Relaxed structures: Ag2CuPTe4

In Ag2CuPTe4, one Cu atom in 4 was replaced by Zn or Au. All runs used one cell of 32 atoms, in which the atoms and the lattice relaxed.

Ag2CuPTe4 (I-4), relaxed in r2SCAN+SOC:
{"group": "I-4", "cell": {"a": 6.306, "c": 11.591}, "sites": [["Ag", "2a", 0, 0, 0], ["Ag", "2d", 0, 0.5, 0.75], ["Cu", "2b", 0, 0, 0.5], ["P", "2c", 0, 0.5, 0.25], ["Te", "8g", 0.2166, 0.2558, 0.3776]]}

Zn substituting for Cu in Ag2CuPTe4 (I-4), 1 in 4, relaxed in r2SCAN:
{"group": "I-4", "cell": {"a": 8.937, "c": 23.341}, "sites": [["Ag", "4e", 0, 0, 0.2488], ["Ag", "4f", 0, 0.5, 0.5036], ["Ag", "8g", 0.2438, 0.7496, 0.8731], ["Cu", "2a", 0, 0, 0], ["Cu", "2c", 0, 0.5, 0.25], ["Cu", "2d", 0, 0.5, 0.75], ["P", "8g", 0.248, 0.7484, 0.6258], ["Te", "8g", 0.0132, 0.2443, 0.4362], ["Te", "8g", 0.0183, 0.2344, 0.9383], ["Te", "8g", 0.0184, 0.7368, 0.6898], ["Te", "8g", 0.021, 0.7355, 0.1889], ["Zn", "2b", 0, 0, 0.5]]}

Zn substituting for Cu in Ag2CuPTe4 (I-4), 1 in 4, relaxed in PBEsol:
{"group": "I-4", "cell": {"a": 8.805, "c": 23.24}, "sites": [["Ag", "4e", 0, 0, 0.249], ["Ag", "4f", 0, 0.5, 0.5037], ["Ag", "8g", 0.2451, 0.7495, 0.8732], ["Cu", "2a", 0, 0, 0], ["Cu", "2c", 0, 0.5, 0.25], ["Cu", "2d", 0, 0.5, 0.75], ["P", "8g", 0.2481, 0.7482, 0.6258], ["Te", "8g", 0.0104, 0.2461, 0.4366], ["Te", "8g", 0.0145, 0.7377, 0.6903], ["Te", "8g", 0.0146, 0.2349, 0.9385], ["Te", "8g", 0.0169, 0.7365, 0.1894], ["Zn", "2b", 0, 0, 0.5]]}

Zn substituting for Cu in Ag2CuPTe4 (I-4), 1 in 4, relaxed in r2SCAN+SOC:
{"group": "I-4", "cell": {"a": 8.935, "c": 23.398}, "sites": [["Ag", "4e", 0, 0, 0.249], ["Ag", "4f", 0, 0.5, 0.5037], ["Ag", "8g", 0.2439, 0.7498, 0.8731], ["Cu", "2a", 0, 0, 0], ["Cu", "2c", 0, 0.5, 0.25], ["Cu", "2d", 0, 0.5, 0.75], ["P", "8g", 0.2481, 0.7485, 0.6258], ["Te", "8g", 0.0126, 0.2444, 0.4363], ["Te", "8g", 0.0177, 0.7367, 0.6898], ["Te", "8g", 0.0178, 0.2344, 0.9384], ["Te", "8g", 0.0204, 0.7356, 0.189], ["Zn", "2b", 0, 0, 0.5]]}

Zn substituting for Cu in Ag2CuPTe4 (I-4), 1 in 4, relaxed in HSE06:
{"group": "I-4", "cell": {"a": 8.941, "c": 23.482}, "sites": [["Ag", "4e", 0, 0, 0.249], ["Ag", "4f", 0, 0.5, 0.5032], ["Ag", "8g", 0.2429, 0.7498, 0.8732], ["Cu", "2a", 0, 0, 0], ["Cu", "2c", 0, 0.5, 0.25], ["Cu", "2d", 0, 0.5, 0.75], ["P", "8g", 0.2479, 0.7484, 0.6258], ["Te", "8g", 0.0166, 0.2445, 0.4355], ["Te", "8g", 0.0209, 0.738, 0.6888], ["Te", "8g", 0.0222, 0.2359, 0.9378], ["Te", "8g", 0.0236, 0.7367, 0.188], ["Zn", "2b", 0, 0, 0.5]]}

Au substituting for Cu in Ag2CuPTe4 (I-4), 1 in 4, relaxed in r2SCAN:
{"group": "I-4", "cell": {"a": 8.944, "c": 23.304}, "sites": [["Ag", "4e", 0, 0, 0.2527], ["Ag", "4f", 0, 0.5, 0.5009], ["Ag", "8g", 0.2409, 0.7521, 0.873], ["Au", "2b", 0, 0, 0.5], ["Cu", "2a", 0, 0, 0], ["Cu", "2c", 0, 0.5, 0.25], ["Cu", "2d", 0, 0.5, 0.75], ["P", "8g", 0.2475, 0.7511, 0.1263], ["Te", "8g", 0.0177, 0.2462, 0.4334], ["Te", "8g", 0.0202, 0.7388, 0.1908], ["Te", "8g", 0.021, 0.7346, 0.6884], ["Te", "8g", 0.0224, 0.2357, 0.9392]]}

Au substituting for Cu in Ag2CuPTe4 (I-4), 1 in 4, relaxed in PBEsol:
{"group": "I-4", "cell": {"a": 8.802, "c": 23.261}, "sites": [["Ag", "4e", 0, 0, 0.2526], ["Ag", "4f", 0, 0.5, 0.5007], ["Ag", "8g", 0.2413, 0.7523, 0.873], ["Au", "2b", 0, 0, 0.5], ["Cu", "2a", 0, 0, 0], ["Cu", "2c", 0, 0.5, 0.25], ["Cu", "2d", 0, 0.5, 0.75], ["P", "8g", 0.2479, 0.7515, 0.1263], ["Te", "8g", 0.0133, 0.2473, 0.4338], ["Te", "8g", 0.0161, 0.7355, 0.6888], ["Te", "8g", 0.0161, 0.7396, 0.1911], ["Te", "8g", 0.0176, 0.2367, 0.9396]]}

Au substituting for Cu in Ag2CuPTe4 (I-4), 1 in 4, relaxed in r2SCAN+SOC:
{"group": "I-4", "cell": {"a": 8.933, "c": 23.396}, "sites": [["Ag", "4e", 0, 0, 0.2524], ["Ag", "4f", 0, 0.5, 0.5008], ["Ag", "8g", 0.241, 0.752, 0.8731], ["Au", "2b", 0, 0, 0.5], ["Cu", "2a", 0, 0, 0], ["Cu", "2c", 0, 0.5, 0.25], ["Cu", "2d", 0, 0.5, 0.75], ["P", "8g", 0.2479, 0.751, 0.1262], ["Te", "8g", 0.0166, 0.2456, 0.4338], ["Te", "8g", 0.0196, 0.7386, 0.1907], ["Te", "8g", 0.02, 0.7348, 0.6885], ["Te", "8g", 0.0216, 0.2358, 0.9393]]}

Au substituting for Cu in Ag2CuPTe4 (I-4), 1 in 4, relaxed in HSE06:
{"group": "I-4", "cell": {"a": 8.948, "c": 23.446}, "sites": [["Ag", "4e", 0, 0, 0.2525], ["Ag", "4f", 0, 0.5, 0.5013], ["Ag", "8g", 0.2421, 0.7517, 0.873], ["Au", "2b", 0, 0, 0.5], ["Cu", "2a", 0, 0, 0], ["Cu", "2c", 0, 0.5, 0.25], ["Cu", "2d", 0, 0.5, 0.75], ["P", "8g", 0.2475, 0.7507, 0.1262], ["Te", "8g", 0.0208, 0.2466, 0.4336], ["Te", "8g", 0.0236, 0.7399, 0.1898], ["Te", "8g", 0.0247, 0.736, 0.6877], ["Te", "8g", 0.026, 0.2366, 0.938]]}

Au substituting for Cu in Ag2CuPTe4 (I-4), 1 in 4, relaxed in r2SCAN0:
{"group": "I-4", "cell": {"a": 8.926, "c": 23.265}, "sites": [["Ag", "4e", 0, 0, 0.2526], ["Ag", "4f", 0, 0.5, 0.5015], ["Ag", "8g", 0.2416, 0.7517, 0.873], ["Au", "2b", 0, 0, 0.5], ["Cu", "2a", 0, 0, 0], ["Cu", "2c", 0, 0.5, 0.25], ["Cu", "2d", 0, 0.5, 0.75], ["P", "8g", 0.2475, 0.7504, 0.1262], ["Te", "8g", 0.0211, 0.2465, 0.4335], ["Te", "8g", 0.0244, 0.7397, 0.1898], ["Te", "8g", 0.0255, 0.7357, 0.6876], ["Te", "8g", 0.0271, 0.2363, 0.938]]}
